Relaxed structures from a DFT study of Sn on Al's site in Y3Al5O12 (Ia-3d)

They can include metastable forms and reference structures, such as a clean host or a free molecule. Learned potentials proposed many of the starting structures, and made any amorphous part.

A periodic cell (Al19O48SnY12, charge -1), relaxed in HSE06:
80
Lattice="6.0052 6.0052 -6.0052 6.0052 6.0052 6.0052 6.0052 -6.0052 -6.0052" pbc="T T T"
O 11.657 0.847 -9.886
Al 9.014 2.992 -9.01
Al 10.502 0.025 -8.887
O 13.265 2.439 -8.617
O 9.317 1.208 -8.335
Al 12.008 2.983 -7.523
O 8.44 3.398 -7.191
O 7.781 -0.418 -6.612
O 6.869 -3.894 -6.372
O 11.409 1.762 -6.413
O 12.602 4.191 -6.371
Y 14.953 4.479 -6.069
Al 9.004 -1.527 -6.014
Al 6.01 -0.009 -6.006
Y 8.983 1.487 -6.011
Al 9.127 4.483 -5.974
Al 12.013 5.996 -6.006
O 6.671 1.727 -5.646
O 10.211 -0.375 -5.418
O 13.749 6.356 -5.344
O 8.105 5.633 -5.168
O 8.462 -2.622 -4.76
O 14.412 2.633 -4.789
O 9.682 3.299 -4.79
Y 6.073 -2.95 -4.491
Al 5.977 2.876 -4.494
Y 12.011 2.964 -4.507
O 12.377 0.65 -4.268
O 6.375 -0.596 -4.202
O 11.606 5.389 -4.235
O 8.652 1.209 -3.612
O 15.427 4.813 -3.577
O 9.402 7.239 -3.563
O 7.194 3.568 -3.411
O 13.235 8.39 -3.367
O 4.794 2.322 -3.309
Y 10.498 -0.069 -3.067
Y 4.511 -0.005 -2.975
Al 7.528 -0.002 -2.994
Al 3.009 2.995 -3.006
Al 9.013 2.994 -3.004
Al 10.499 5.988 -3.012
Y 13.514 5.992 -3.034
Al 9.015 8.996 -3.005
Y 7.529 6.054 -2.942
O 13.234 3.668 -2.703
O 4.793 -2.405 -2.644
O 10.832 2.423 -2.597
O 8.621 -1.26 -2.453
O 2.602 1.175 -2.432
O 9.374 4.777 -2.396
O 6.418 0.595 -1.772
O 11.651 6.582 -1.806
O 5.65 5.333 -1.736
Y 6.014 3.025 -1.5
Al 12.051 3.116 -1.516
Y 11.962 8.936 -1.52
O 8.338 2.692 -1.219
O 3.616 3.354 -1.221
O 9.57 8.607 -1.248
O 9.885 0.352 -0.866
O 4.272 -0.371 -0.661
O 7.814 6.361 -0.588
O 11.354 4.26 -0.361
Sn 12.005 0.001 -0.001
Al 8.888 1.504 -0.037
Y 9.042 4.498 0.003
Al 6.011 5.995 0
Al 9.023 7.513 0.006
Y 3.067 1.506 0.054
O 5.422 1.795 0.362
O 6.617 4.223 0.407
O 11.173 9.894 0.357
O 10.244 6.403 0.606
O 9.584 2.585 1.181
Al 6.018 3 1.515
O 8.708 4.778 2.33
O 4.766 3.548 2.612
Al 7.524 5.962 2.885
O 6.374 5.149 3.901

A periodic cell (Al19O48SnY12, net moment 1 μB), relaxed in HSE06:
80
Lattice="6.0052 6.0052 -6.0052 6.0052 6.0052 6.0052 6.0052 -6.0052 -6.0052" pbc="T T T"
O 11.653 0.744 -10.017
Al 9.013 2.993 -9.01
Al 10.498 0.006 -8.918
O 13.246 2.416 -8.628
O 9.337 1.206 -8.359
Al 12.011 2.986 -7.513
O 8.423 3.384 -7.202
O 7.787 -0.4 -6.613
O 6.763 -4.022 -6.373
O 11.408 1.769 -6.396
O 12.611 4.195 -6.369
Al 9.005 -1.515 -6.011
Al 6.01 -0.009 -6.007
Y 8.991 1.486 -6.013
Al 9.104 4.477 -5.992
Y 14.951 4.475 -6.05
Al 12.015 5.996 -6.006
O 6.648 1.744 -5.647
O 10.215 -0.372 -5.409
O 13.768 6.357 -5.368
O 8.002 5.631 -5.256
O 8.434 -2.629 -4.775
O 14.416 2.63 -4.794
O 9.663 3.316 -4.791
Y 6.052 -2.941 -4.487
Al 5.995 2.901 -4.488
Y 12.011 2.974 -4.506
O 12.376 0.63 -4.254
O 6.372 -0.604 -4.207
O 11.623 5.391 -4.23
O 8.648 1.204 -3.608
O 15.41 4.802 -3.594
O 9.394 7.227 -3.584
O 7.205 3.583 -3.396
O 13.229 8.395 -3.369
O 4.794 2.342 -3.327
Y 10.493 -0.053 -3.071
Y 4.511 -0.003 -2.985
Al 7.516 -0.004 -2.997
Al 3.008 2.994 -3.004
Al 9.013 2.993 -3.004
Al 10.508 5.992 -3.011
Y 13.512 5.99 -3.024
Al 9.013 8.998 -3.005
Y 7.535 6.037 -2.933
O 13.231 3.645 -2.68
O 4.797 -2.409 -2.64
O 10.82 2.403 -2.613
O 8.629 -1.241 -2.426
O 2.616 1.187 -2.415
O 9.377 4.782 -2.401
O 6.4 0.595 -1.779
O 5.65 5.357 -1.755
O 11.652 6.592 -1.802
Y 6.014 3.014 -1.499
Al 12.03 3.085 -1.52
Y 11.972 8.931 -1.525
O 8.36 2.67 -1.218
O 3.611 3.36 -1.216
O 9.589 8.616 -1.234
O 10.02 0.357 -0.756
O 4.257 -0.37 -0.64
O 7.81 6.36 -0.597
O 11.376 4.243 -0.362
Y 3.079 1.517 0.039
Al 8.92 1.51 -0.017
Y 9.033 4.499 0.003
Al 6.01 5.996 -0.001
Al 9.02 7.503 0.003
Sn 12.012 12 -0.004
O 5.414 1.792 0.361
O 6.617 4.218 0.389
O 11.264 10.006 0.364
O 10.238 6.387 0.605
O 9.602 2.602 1.194
Al 6.014 3 1.505
O 8.689 4.78 2.35
O 4.779 3.572 2.618
Al 7.53 5.981 2.908
O 6.377 5.243 4.009

A periodic cell (Al19O48SnY12, charge +1), relaxed in DD-RSH-CAM:
80
Lattice="6.0052 6.0052 -6.0052 6.0052 6.0052 6.0052 6.0052 -6.0052 -6.0052" pbc="T T T"
O 11.65 0.632 -10.127
Al 10.49 -0.005 -8.95
O 13.228 2.42 -8.636
O 9.356 1.211 -8.396
Al 12.006 2.995 -7.506
O 8.418 3.378 -7.213
O 7.792 -0.371 -6.599
O 6.638 -4.12 -6.368
O 11.42 1.786 -6.379
O 12.603 4.204 -6.368
Al 9.002 -1.5 -6.013
Al 6.007 0 -6.007
Y 8.997 1.503 -6.018
Al 9.069 4.485 -6.013
Y 14.925 4.48 -6.034
O 6.606 1.77 -5.646
O 10.211 -0.362 -5.417
O 7.892 5.645 -5.376
O 13.781 6.367 -5.408
O 8.427 -2.631 -4.791
O 14.423 2.638 -4.8
O 9.622 3.35 -4.796
Y 6.034 -2.914 -4.477
Al 6.013 2.944 -4.486
Y 11.999 2.988 -4.506
O 6.369 -0.59 -4.206
O 12.372 0.599 -4.237
O 11.641 5.414 -4.221
O 8.644 1.208 -3.597
O 15.391 4.798 -3.595
O 9.382 7.221 -3.587
O 4.797 2.39 -3.351
O 7.212 3.593 -3.38
O 13.218 8.416 -3.369
Y 10.481 -0.026 -3.095
Al 3.004 -3.002 -3.005
Y 4.503 0.012 -2.991
Al 7.506 0.005 -2.997
Al 3.004 3.002 -3.005
Al 9.009 3.003 -3.004
Al 10.514 6 -3.012
Y 13.518 5.993 -3.019
Y 7.534 6.033 -2.915
O 13.221 3.615 -2.659
O 4.799 -2.41 -2.639
O 10.806 2.413 -2.629
O 8.637 -1.216 -2.421
O 2.627 1.207 -2.414
O 9.374 4.798 -2.412
O 6.378 0.592 -1.787
O 5.645 5.406 -1.772
O 11.652 6.595 -1.803
Y 6.019 3.017 -1.504
Al 12.006 3.062 -1.523
Y 11.985 8.919 -1.528
O 8.397 2.657 -1.211
O 3.595 3.367 -1.21
O 9.592 8.635 -1.217
O 4.237 -0.361 -0.601
O 10.128 0.362 -0.634
O 7.807 6.367 -0.593
O 11.413 4.235 -0.362
Sn 0.001 0 0
Al 6.007 0 -0.002
Y 3.094 1.527 0.025
Al 8.95 1.521 0.004
Y 9.022 4.504 0.011
Al 6.006 6.006 -0.002
Al 9.017 7.503 0.004
O 5.416 1.801 0.36
O 6.599 4.22 0.369
O 11.38 10.126 0.36
O 10.227 6.376 0.591
O 9.599 2.628 1.204
Al 6.012 3.01 1.496
O 8.662 4.795 2.388
O 4.792 3.585 2.629
Al 7.527 6.011 2.941
Al 3.004 3.003 3.001
O 6.366 5.375 4.118

A periodic cell (Al19O48SnY12, charge -1), relaxed in DD-RSH-CAM:
80
Lattice="6.0052 6.0052 -6.0052 6.0052 6.0052 6.0052 6.0052 -6.0052 -6.0052" pbc="T T T"
O 11.66 0.837 -9.879
Al 9.014 2.992 -9.01
Al 10.505 0.031 -8.879
O 13.262 2.456 -8.62
O 9.315 1.208 -8.342
Al 12.009 2.984 -7.523
O 8.462 3.399 -7.186
O 7.784 -0.417 -6.596
O 6.86 -3.888 -6.37
O 11.425 1.765 -6.411
O 12.592 4.188 -6.368
Y 14.951 4.476 -6.074
Al 9.005 -1.527 -6.014
Al 6.01 -0.01 -6.007
Y 8.978 1.489 -6.011
Al 9.135 4.485 -5.969
Al 12.013 5.996 -6.006
O 6.66 1.724 -5.648
O 10.208 -0.372 -5.428
O 13.746 6.354 -5.356
O 8.112 5.635 -5.179
O 8.478 -2.626 -4.762
O 14.425 2.636 -4.792
O 9.676 3.297 -4.79
Y 6.078 -2.948 -4.488
Al 5.972 2.868 -4.496
Y 12.011 2.959 -4.505
O 12.374 0.639 -4.27
O 6.372 -0.586 -4.198
O 11.607 5.405 -4.233
O 8.655 1.206 -3.599
O 15.428 4.818 -3.555
O 9.399 7.237 -3.547
O 7.189 3.546 -3.412
O 13.232 8.404 -3.364
O 4.794 2.329 -3.308
Y 10.495 -0.072 -3.068
Y 4.509 -0.004 -2.97
Al 7.528 -0.003 -2.996
Al 3.009 2.995 -3.006
Al 9.013 2.994 -3.004
Al 10.499 5.989 -3.011
Y 13.516 5.992 -3.039
Al 9.015 8.996 -3.005
Y 7.532 6.058 -2.938
O 13.234 3.662 -2.705
O 4.796 -2.418 -2.647
O 10.837 2.446 -2.596
O 8.624 -1.257 -2.469
O 2.601 1.17 -2.454
O 9.371 4.781 -2.409
O 6.417 0.579 -1.775
O 11.654 6.572 -1.809
O 5.652 5.345 -1.732
Y 6.015 3.03 -1.502
Al 12.057 3.124 -1.514
Y 11.958 8.933 -1.523
O 8.344 2.693 -1.22
O 3.603 3.351 -1.217
O 9.554 8.61 -1.246
O 9.878 0.349 -0.857
O 4.275 -0.369 -0.649
O 7.817 6.358 -0.578
O 11.365 4.263 -0.359
Sn 12.007 -0.002 -0.001
Al 8.88 1.502 -0.044
Y 9.047 4.496 0.003
Al 6.011 5.995 0.001
Al 9.022 7.513 0.005
Y 3.068 1.509 0.057
O 5.432 1.799 0.359
O 6.601 4.221 0.407
O 11.184 9.887 0.354
O 10.242 6.402 0.59
O 9.561 2.584 1.176
Al 6.017 2.999 1.515
O 8.71 4.778 2.336
O 4.769 3.533 2.615
Al 7.522 5.956 2.877
O 6.372 5.158 3.894

A periodic cell (Al19O48SnY12, net moment 1 μB), relaxed in DD-RSH-CAM:
80
Lattice="6.0052 6.0052 -6.0052 6.0052 6.0052 6.0052 6.0052 -6.0052 -6.0052" pbc="T T T"
O 11.65 0.736 -10.019
Al 10.495 0.017 -8.917
O 13.241 2.44 -8.631
O 9.334 1.215 -8.369
Al 12.007 2.996 -7.514
O 8.44 3.393 -7.2
O 7.786 -0.39 -6.599
O 6.743 -4.01 -6.369
O 11.421 1.78 -6.397
O 12.598 4.201 -6.368
Al 9.002 -1.506 -6.013
Al 6.007 0.001 -6.007
Y 8.985 1.498 -6.015
Al 9.103 4.489 -5.99
Y 14.941 4.486 -6.049
O 6.632 1.751 -5.647
O 10.209 -0.362 -5.422
O 13.762 6.367 -5.383
O 8.001 5.644 -5.27
O 8.447 -2.624 -4.779
O 14.425 2.642 -4.798
O 9.65 3.326 -4.794
Y 6.049 -2.93 -4.485
Al 5.989 2.91 -4.491
Y 12.003 2.977 -4.507
O 12.373 0.625 -4.257
O 6.368 -0.585 -4.202
O 11.623 5.416 -4.228
O 8.648 1.212 -3.595
O 15.406 4.812 -3.575
O 9.389 7.235 -3.567
O 7.2 3.573 -3.396
O 13.222 8.418 -3.365
O 4.793 2.362 -3.328
Y 10.486 -0.041 -3.08
Al 3.004 -3.002 -3.005
Y 4.505 0.009 -2.981
Al 7.514 0.005 -2.998
Al 3.004 3.003 -3.005
Al 9.009 3.003 -3.005
Al 10.506 6 -3.012
Y 13.516 5.996 -3.03
Y 7.529 6.048 -2.932
O 13.226 3.643 -2.682
O 4.797 -2.412 -2.644
O 10.82 2.433 -2.615
O 8.63 -1.229 -2.441
O 2.613 1.193 -2.435
O 9.37 4.795 -2.415
O 6.397 0.591 -1.782
O 5.646 5.381 -1.754
O 11.652 6.59 -1.807
Y 6.016 3.028 -1.505
Al 12.03 3.096 -1.519
Y 11.97 8.935 -1.523
O 8.37 2.68 -1.216
O 3.594 3.362 -1.212
O 9.572 8.63 -1.231
O 10.02 0.362 -0.739
O 4.257 -0.36 -0.627
O 7.811 6.367 -0.588
O 11.387 4.255 -0.362
Sn 0.002 0 -0.002
Al 6.007 0 -0.003
Y 3.076 1.521 0.041
Al 8.917 1.517 -0.02
Y 9.034 4.507 0.006
Al 6.007 6.006 -0.003
Al 9.017 7.512 0.003
O 5.421 1.805 0.358
O 6.598 4.225 0.387
O 11.275 10.017 0.359
O 10.233 6.395 0.589
O 9.579 2.613 1.19
Al 6.012 3.01 1.504
O 8.685 4.791 2.359
O 4.778 3.565 2.622
Al 7.524 5.988 2.907
Al 3.004 3.003 3
O 6.367 5.268 4.006
